Relaxed structures: W3MoS5Se3

Hydrostatic pressure was applied to W3MoS5Se3. The atoms and the lattice relaxed at each pressure.

W3MoS5Se3 (Pm), at 2 GPa, relaxed in rev-vdW-DF2 (VASP):
{"group": "Pm", "cell": {"a": 5.534, "b": 3.2, "c": 12.394, "beta": 90.42}, "sites": [["Mo", "1a", 0.6722, 0, 0.2482], ["S", "1a", 0.3398, 0, 0.3724], ["S", "1a", 0.6646, 0, 0.879], ["S", "1b", 0.1607, 0.5, 0.628], ["S", "1b", 0.1635, 0.5, 0.881], ["S", "1b", 0.8365, 0.5, 0.1238], ["Se", "1a", 0.3363, 0, 0.1084], ["Se", "1a", 0.6584, 0, 0.6148], ["Se", "1b", 0.8403, 0.5, 0.3877], ["W", "1a", 0.3259, 0, 0.7545], ["W", "1b", 0.1708, 0.5, 0.2481], ["W", "1b", 0.8311, 0.5, 0.7541]]}

W3MoS5Se3 (Pm), at 4 GPa, relaxed in rev-vdW-DF2 (VASP):
{"group": "Pm", "cell": {"a": 5.506, "b": 3.183, "c": 12.176, "beta": 90.42}, "sites": [["Mo", "1a", 0.6717, 0, 0.2481], ["S", "1a", 0.3394, 0, 0.3751], ["S", "1a", 0.6652, 0, 0.8815], ["S", "1b", 0.1613, 0.5, 0.6253], ["S", "1b", 0.1637, 0.5, 0.8833], ["S", "1b", 0.8361, 0.5, 0.1213], ["Se", "1a", 0.3359, 0, 0.1061], ["Se", "1a", 0.6587, 0, 0.6123], ["Se", "1b", 0.8398, 0.5, 0.3901], ["W", "1a", 0.3264, 0, 0.7545], ["W", "1b", 0.1704, 0.5, 0.2482], ["W", "1b", 0.8315, 0.5, 0.754]]}

W3MoS5Se3 (Pm), at 6 GPa, relaxed in rev-vdW-DF2 (VASP):
{"group": "Pm", "cell": {"a": 5.479, "b": 3.168, "c": 12.015, "beta": 90.4}, "sites": [["Mo", "1a", 0.6714, 0, 0.2481], ["S", "1a", 0.3392, 0, 0.3772], ["S", "1a", 0.6654, 0, 0.8835], ["S", "1b", 0.1616, 0.5, 0.6233], ["S", "1b", 0.1637, 0.5, 0.8851], ["S", "1b", 0.836, 0.5, 0.1193], ["Se", "1a", 0.3358, 0, 0.1043], ["Se", "1a", 0.6588, 0, 0.6105], ["Se", "1b", 0.8396, 0.5, 0.3918], ["W", "1a", 0.3266, 0, 0.7545], ["W", "1b", 0.1703, 0.5, 0.2483], ["W", "1b", 0.8317, 0.5, 0.7541]]}

W3MoS5Se3 (Pm), at 8 GPa, relaxed in rev-vdW-DF2 (VASP):
{"group": "Pm", "cell": {"a": 5.453, "b": 3.153, "c": 11.888, "beta": 90.38}, "sites": [["Mo", "1a", 0.6711, 0, 0.2481], ["S", "1a", 0.3388, 0, 0.3789], ["S", "1a", 0.6658, 0, 0.8851], ["S", "1b", 0.1621, 0.5, 0.6217], ["S", "1b", 0.1638, 0.5, 0.8866], ["S", "1b", 0.8357, 0.5, 0.1177], ["Se", "1a", 0.3356, 0, 0.1028], ["Se", "1a", 0.659, 0, 0.609], ["Se", "1b", 0.8392, 0.5, 0.3932], ["W", "1a", 0.327, 0, 0.7546], ["W", "1b", 0.1701, 0.5, 0.2484], ["W", "1b", 0.8319, 0.5, 0.7541]]}
